Relaxed structures: WMoO6

In WMoO6, one O atom in 24 (next to 1 W) was replaced by N or F. All runs used one cell of 32 atoms, in which the atoms and the lattice relaxed.

N substituting for O (next to 1 W) in WMoO6 (P4mm), 1 in 24, spin-polarized, relaxed in PBE (GPAW):
{"group": "I4mm", "cell": {"a": 10.654, "c": 8.151}, "sites": [["Mo", "8c", 0.2498, 0.2498, 0.9609], ["N", "2a", 0, 0, 0.2574], ["O", "2a", 0, 0, 0.7484], ["O", "4b", 0, 0.5, 0.2503], ["O", "8c", 0.1258, 0.1258, 0.4986], ["O", "8c", 0.126, 0.126, 0.003], ["O", "8c", 0.2485, 0.2485, 0.7516], ["O", "16e", 0.1252, 0.3747, 0.4994], ["W", "2a", 0, 0, 0.0373], ["W", "2a", 0, 0, 0.5322], ["W", "4b", 0, 0.5, 0.0363]]}

F substituting for O (next to 1 W) in WMoO6 (P4mm), 1 in 24, relaxed in PBE (GPAW) (doubtful):
{"group": "I4mm", "cell": {"a": 10.631, "c": 8.195}, "sites": [["F", "2a", 0, 0, 0.2453], ["Mo", "8c", 0.2484, 0.2484, 0.46], ["O", "2a", 0, 0, 0.7606], ["O", "4b", 0, 0.5, 0.251], ["O", "8c", 0.1233, 0.1233, 0.5008], ["O", "8c", 0.1245, 0.1245, 0.0009], ["O", "8c", 0.2499, 0.2499, 0.2527], ["O", "16e", 0.1254, 0.3739, 0.5006], ["W", "2a", 0, 0, 0.0091], ["W", "2a", 0, 0, 0.5434], ["W", "4b", 0, 0.5, 0.0384]]}
